Relaxed structures: TaVWN3

A uniaxial stress strained TaVWN3 along [001]. Positive strain is tensile. Indices refer to the conventional cell of the ordered crystal (Amm2). The atoms and the rest of the lattice relaxed, so that the only stress is the imposed one.

TaVWN3 (Amm2), -2.4% uniaxial strain along [001], relaxed in r2SCAN (VASP):
{"group": "Amm2", "cell": {"a": 2.819, "b": 2.881, "c": 14.446}, "sites": [["N", "2a", 0, 0, 0.2233], ["N", "2a", 0, 0, 0.5522], ["N", "2a", 0, 0, 0.8915], ["Ta", "2b", 0.5, 0, 0.6635], ["V", "2b", 0.5, 0, 0.9991], ["W", "2b", 0.5, 0, 0.3372]]}

TaVWN3 (Amm2), -2.4% uniaxial strain along [001], relaxed in PBEsol (VASP):
{"group": "Amm2", "cell": {"a": 2.804, "b": 2.864, "c": 14.367}, "sites": [["N", "2a", 0, 0, 0.2234], ["N", "2a", 0, 0, 0.5517], ["N", "2a", 0, 0, 0.8918], ["Ta", "2b", 0.5, 0, 0.6635], ["V", "2b", 0.5, 0, 0.9991], ["W", "2b", 0.5, 0, 0.3371]]}

TaVWN3 (Amm2), -1.2% uniaxial strain along [001], relaxed in r2SCAN (VASP):
{"group": "Amm2", "cell": {"a": 2.813, "b": 2.872, "c": 14.624}, "sites": [["N", "2a", 0, 0, 0.2233], ["N", "2a", 0, 0, 0.5524], ["N", "2a", 0, 0, 0.8915], ["Ta", "2b", 0.5, 0, 0.6634], ["V", "2b", 0.5, 0, 0.9991], ["W", "2b", 0.5, 0, 0.3369]]}

TaVWN3 (Amm2), -1.2% uniaxial strain along [001], relaxed in PBEsol (VASP):
{"group": "Amm2", "cell": {"a": 2.798, "b": 2.855, "c": 14.544}, "sites": [["N", "2a", 0, 0, 0.2235], ["N", "2a", 0, 0, 0.5519], ["N", "2a", 0, 0, 0.8919], ["Ta", "2b", 0.5, 0, 0.6634], ["V", "2b", 0.5, 0, 0.9991], ["W", "2b", 0.5, 0, 0.3368]]}

TaVWN3 (Amm2), +1.2% uniaxial strain along [001], relaxed in r2SCAN (VASP):
{"group": "Amm2", "cell": {"a": 2.803, "b": 2.854, "c": 14.979}, "sites": [["N", "2a", 0, 0, 0.2234], ["N", "2a", 0, 0, 0.5528], ["N", "2a", 0, 0, 0.8916], ["Ta", "2b", 0.5, 0, 0.6632], ["V", "2b", 0.5, 0, 0.9993], ["W", "2b", 0.5, 0, 0.3364]]}

TaVWN3 (Amm2), +1.2% uniaxial strain along [001], relaxed in PBEsol (VASP):
{"group": "Amm2", "cell": {"a": 2.787, "b": 2.838, "c": 14.897}, "sites": [["N", "2a", 0, 0, 0.2237], ["N", "2a", 0, 0, 0.5522], ["N", "2a", 0, 0, 0.892], ["Ta", "2b", 0.5, 0, 0.6633], ["V", "2b", 0.5, 0, 0.9991], ["W", "2b", 0.5, 0, 0.3364]]}

TaVWN3 (Amm2), +2.4% uniaxial strain along [001], relaxed in r2SCAN (VASP):
{"group": "Amm2", "cell": {"a": 2.798, "b": 2.846, "c": 15.157}, "sites": [["N", "2a", 0, 0, 0.2234], ["N", "2a", 0, 0, 0.5529], ["N", "2a", 0, 0, 0.8916], ["Ta", "2b", 0.5, 0, 0.6632], ["V", "2b", 0.5, 0, 0.9994], ["W", "2b", 0.5, 0, 0.3362]]}

TaVWN3 (Amm2), +2.4% uniaxial strain along [001], relaxed in PBEsol (VASP):
{"group": "Amm2", "cell": {"a": 2.782, "b": 2.83, "c": 15.074}, "sites": [["N", "2a", 0, 0, 0.2237], ["N", "2a", 0, 0, 0.5524], ["N", "2a", 0, 0, 0.892], ["Ta", "2b", 0.5, 0, 0.6632], ["V", "2b", 0.5, 0, 0.9992], ["W", "2b", 0.5, 0, 0.3362]]}

TaVWN3 (Amm2), +2.4% uniaxial strain along [001], other dimensions held, relaxed in r2SCAN (VASP):
{"group": "Amm2", "cell": {"a": 2.808, "b": 2.863, "c": 15.157}, "sites": [["N", "2a", 0, 0, 0.2233], ["N", "2a", 0, 0, 0.5531], ["N", "2a", 0, 0, 0.8914], ["Ta", "2b", 0.5, 0, 0.6633], ["V", "2b", 0.5, 0, 0.9994], ["W", "2b", 0.5, 0, 0.3362]]}

TaVWN3 (Amm2), +2.4% uniaxial strain along [001], other dimensions held, relaxed in PBEsol (VASP):
{"group": "Amm2", "cell": {"a": 2.793, "b": 2.846, "c": 15.074}, "sites": [["N", "2a", 0, 0, 0.2236], ["N", "2a", 0, 0, 0.5525], ["N", "2a", 0, 0, 0.8918], ["Ta", "2b", 0.5, 0, 0.6633], ["V", "2b", 0.5, 0, 0.9992], ["W", "2b", 0.5, 0, 0.3362]]}
